Computed properties of Pb4Si5C3 (Cm)

This crystal was modelled from Sn4Si5C3 (Cm; itself made from Si by substitution) by replacing Sn by Pb.

VASP relaxed the cell in r2SCAN, with PBE PAW potentials (C, Si, Pb_d), a 520 eV cutoff, Gaussian smearing of 0.1 eV. A copy was also relaxed with PBEsol (VASP) and the machine-learned potential SevenNet-0.

Computing times, on virtual CPUs of a shared AMD EPYC server
Method | k-points | One run
r2SCAN (VASP) | 8×6×8 | not given
r2SCAN (GPAW) | 8×6×8 | 49 min on 8 CPUs
PBEsol (VASP) | 8×6×8 | not given
SevenNet-0 | n/a | under 1 s on 1 CPU
One run is the wall time to compute the 12-atom cell from scratch, at fixed geometry with those k-points, plus any analysis of its bands, orbitals and charges, which differs between methods.

A machine-learned potential finds that this structure, once disturbed, distorts and gains at least 218 meV per atom. The formation energy's elemental references include diamond-cubic C. The density of states is a broadened average over interpolated bands, and can be 20% or more from the value at the Fermi level itself.

The crystal is monoclinic (Cm). Its primitive cell in fractional coordinates:
a, b, c = 3.755, 7.077, 14.215 Å; α, β, γ = 51.91°, 97.59°, 90°
C 0.3241 0.571 0.6482
C 0.7136 0.5881 0.4273
C 0.2887 0.7938 0.5774
Si 0.8538 0.1096 0.7075
Si 0.3746 0.2427 0.7493
Si 0.2336 0.1187 0.4671
Si 0.7502 0.2751 0.5003
Si 0.1355 0.232 0.2709
Pb 0.9236 0.6123 0.8472
Pb 0.0246 0.6612 0.0492
Pb 0.6344 0.951 0.2689
Pb 0.4933 0.0945 0.9866

Formation energy (eV/atom): r2SCAN gives 0.697, PBEsol gives 0.762, SevenNet-0 gives 0.665
Volume per atom (Å³): r2SCAN gives 24.43, PBEsol gives 23.60, SevenNet-0 gives 25.36
Density of states within 0.4 eV of E_F (states/eV per atom): r2SCAN gives 0.34, PBEsol gives 0.36

It has no band gap in r2SCAN, and the states at the Fermi level are mainly Pb p, C p and Si p.

At 0 K, SevenNet-0 finds it unstable, with imaginary vibration at the zone centre (down to 47i cm⁻¹). In r2SCAN it is unstable against its elements.